Relaxed structures: YMoN3

Films of YMoN3 were cut with (010) or (100) faces. Each has the bulk's composition, and bare surfaces. Indices refer to the conventional cell of the ordered crystal (Ama2). The in-plane lattice was held at the bulk's, and all atoms relaxed.

YMoN3 (Ama2), relaxed in HSE06:
{"group": "Ama2", "cell": {"a": 3.731, "b": 14.383, "c": 5.392}, "sites": [["Mo", "4b", 0.25, 0.4115, 0.0506], ["N", "4b", 0.25, 0.0548, 0.6471], ["N", "4b", 0.25, 0.3034, 0.2303], ["N", "4b", 0.25, 0.3844, 0.7324], ["Y", "4b", 0.25, 0.1679, 0.9988]]}

The (010) surface of YMoN3 (Ama2), 14.4 Å film, relaxed in HSE06:
20
Lattice="5.3925 0 0 0 3.7307 0 0 0 25.8594" pbc="T T F"
N 4.072 2.798 6.579
Y 2.76 0.933 7.145
N 1.433 2.798 7.552
Mo 5.109 2.798 8.019
N 4.569 0.933 8.553
N 4.6 2.798 10.122
Mo 5.129 0.933 10.603
N 1.467 0.933 10.951
Y 2.716 2.798 11.734
N 4.175 0.933 12.166
N 1.479 2.798 13.693
Y 0.02 0.933 14.126
N 4.163 2.798 14.909
Mo 2.433 2.798 15.257
N 1.903 0.933 15.738
N 1.873 2.798 17.306
Mo 2.412 0.933 17.84
N 4.13 0.933 18.307
Y 0.064 2.798 18.714
N 1.376 0.933 19.281

The (010) surface of YMoN3 (Ama2), 14.4 Å film, relaxed in PBEsol:
20
Lattice="5.3735 0 0 0 3.7177 0 0 0 25.8594" pbc="T T F"
N 4.058 2.788 6.564
Y 2.752 0.929 7.139
N 1.451 2.788 7.565
Mo 5.091 2.788 8.029
N 4.534 0.929 8.558
N 4.571 2.788 10.128
Mo 5.108 0.929 10.606
N 1.487 0.929 10.947
Y 2.7 2.788 11.737
N 4.151 0.929 12.183
N 1.464 2.788 13.676
Y 0.013 0.929 14.122
N 4.174 2.788 14.912
Mo 2.421 2.788 15.253
N 1.885 0.929 15.731
N 1.847 2.788 17.301
Mo 2.404 0.929 17.83
N 4.138 0.929 18.295
Y 0.065 2.788 18.72
N 1.371 0.929 19.295

The (010) surface of YMoN3 (Ama2), 14.4 Å film, relaxed in r2SCAN:
20
Lattice="5.4055 0 0 0 3.741 0 0 0 25.8594" pbc="T T F"
N 4.087 2.806 6.536
Y 2.765 0.935 7.109
N 1.449 2.806 7.539
Mo 5.12 2.806 7.996
N 4.571 0.935 8.529
N 4.605 2.806 10.115
Mo 5.139 0.935 10.593
N 1.482 0.935 10.93
Y 2.714 2.806 11.725
N 4.184 0.935 12.172
N 1.481 2.806 13.688
Y 0.012 0.935 14.134
N 4.185 2.806 14.929
Mo 2.436 2.806 15.267
N 1.902 0.935 15.745
N 1.868 2.806 17.331
Mo 2.418 0.935 17.864
N 4.152 0.935 18.321
Y 0.063 2.806 18.75
N 1.384 0.935 19.324

The (100) surface of YMoN3 (Ama2), 11.2 Å film, relaxed in HSE06:
30
Lattice="5.3925 0 0 -2.6963 7.1909 0 0 0 22.2943" pbc="T T F"
N 1.635 2.803 6.383
N -0.722 6.393 6.397
Mo 2.475 1.176 6.646
Y 2.611 4.798 6.611
N 4.173 1.403 6.738
Mo -0.352 5.927 8.209
Y 0.122 2.588 8.251
N -1.388 4.408 8.283
N 1.321 5.303 8.316
N 1.902 0.84 8.402
N 4.137 1.681 10.194
N 1.451 2.839 10.235
Y 2.671 4.782 10.244
N -0.775 6.398 10.177
Mo 2.431 1.285 10.288
Mo -0.265 5.906 12.006
N 1.921 0.793 12.118
Y -0.025 2.409 12.05
N -1.245 4.352 12.059
N 1.441 5.51 12.1
N -0.794 6.351 13.892
N 4.018 1.888 13.978
N 1.308 2.783 14.011
Y 2.818 4.603 14.043
Mo 2.345 1.264 14.086
N 1.476 5.787 15.556
Mo -0.222 6.015 15.648
Y -0.085 2.393 15.684
N 1.974 0.798 15.897
N -1.061 4.388 15.911

The (100) surface of YMoN3 (Ama2), 11.2 Å film, relaxed in PBEsol:
30
Lattice="5.3735 0 0 -2.6868 7.1808 0 0 0 22.2943" pbc="T T F"
N 1.645 2.827 6.388
N -0.679 6.401 6.378
Y 2.545 4.825 6.614
Mo 2.487 1.184 6.664
N 4.205 1.401 6.805
Mo -0.373 5.921 8.206
Y 0.155 2.653 8.265
N -1.434 4.413 8.274
N 1.278 5.193 8.348
N 1.879 0.845 8.412
N 4.154 1.681 10.177
N -0.774 6.39 10.176
Mo 2.428 1.285 10.29
N 1.445 2.853 10.251
Y 2.654 4.779 10.256
Y -0.032 2.401 12.038
N -1.242 4.328 12.043
Mo -0.259 5.896 12.004
N 1.912 0.791 12.118
N 1.468 5.5 12.117
N 3.965 1.987 13.946
N -0.808 6.335 13.882
N 1.253 2.768 14.021
Y 2.842 4.527 14.029
Mo 2.314 1.26 14.089
N 1.518 5.78 15.489
Mo -0.2 5.997 15.63
Y -0.142 2.355 15.68
N 2.008 0.78 15.916
N -1.042 4.354 15.907

The (100) surface of YMoN3 (Ama2), 11.2 Å film, relaxed in r2SCAN:
30
Lattice="5.4055 0 0 -2.7028 7.225 0 0 0 22.2943" pbc="T T F"
N 1.644 2.827 6.377
N -0.721 6.426 6.373
Mo 2.481 1.183 6.635
Y 2.604 4.835 6.598
N 4.198 1.395 6.736
Y 0.109 2.592 8.247
Mo -0.355 5.955 8.198
N -1.394 4.422 8.271
N 1.334 5.343 8.319
N 1.893 0.842 8.395
N 4.164 1.676 10.185
N 1.458 2.862 10.232
Y 2.673 4.812 10.245
N -0.783 6.423 10.177
Mo 2.438 1.291 10.285
Y -0.029 2.413 12.05
Mo -0.265 5.934 12.009
N 1.919 0.802 12.118
N -1.244 4.363 12.062
N 1.461 5.549 12.109
N -0.81 6.383 13.899
N 4.037 1.882 13.975
N 1.309 2.803 14.024
Y 2.812 4.633 14.048
Mo 2.348 1.27 14.096
N 1.495 5.83 15.559
Y -0.098 2.39 15.696
Mo -0.222 6.042 15.659
N 1.982 0.799 15.922
N -1.059 4.398 15.917
